W7Pt (P4/mmm)

W7Pt was modelled from Fe7Pt (P4/mmm; itself made from PtNi3 by substitution) by replacing Fe by Ni, then replacing Ni by W.

VASP relaxed the cell in PBEsol, with PBE PAW potentials (W_sv, Pt), a 450 eV cutoff, Gaussian smearing of 0.1 eV. That geometry also served for the hybrid HSE06 (VASP). A copy was also relaxed with the machine-learned potential SevenNet-l3i5.

Computing times, on virtual CPUs of a shared Intel Xeon server
Method | k-points | One run
PBEsol (VASP) | 10×10×5 | not given
r2SCAN (Quantum ESPRESSO) | 10×10×5 | 12 min on 16 CPUs
OFR2 (VASP) | 10×10×5 | not given
HSE06 (VASP) | 8×8×4 | not given
SevenNet-l3i5 | n/a | under 1 s on 1 CPU
One run is the wall time to compute the 8-atom cell from scratch, at fixed geometry with those k-points, plus any analysis of its bands, orbitals and charges, which differs between methods. HSE06 (VASP) takes its exact exchange from every second k-point along each axis.

A machine-learned potential finds that this structure, once disturbed, distorts and gains at least 140 meV per atom. HSE06 tends to make a metal's bands too wide and its moments too large, so a GGA is often nearer to measurement. The density of states is a broadened average over interpolated bands, and can be 20% or more from the value at the Fermi level itself.

The crystal is tetragonal (P4/mmm). Its primitive cell in fractional coordinates:
a, b, c = 3.87, 3.87, 8.412 Å; α, β, γ = 90°, 90°, 90°
W 0 0.5 0.239
W 0.5 0.5 0
W 0.5 0 0.239
W 0 0.5 0.761
W 0.5 0.5 0.5
W 0.5 0 0.761
W 0 0 0.5
Pt 0 0 0

At 0 K, SevenNet-l3i5 finds it unstable against strain. In PBEsol it is unstable against its elements.

Property | Method and value
Formation energy (eV/atom) | PBEsol gives 0.199, SevenNet-l3i5 gives 0.174
Volume per atom (Å³) | PBEsol gives 15.74, SevenNet-l3i5 gives 16.42
Density of states at E_F (states/eV per atom) | PBEsol gives 0.76, HSE06 gives 0.56

It has no band gap in PBEsol, and the states at the Fermi level are mainly W d. It has none in HSE06 either.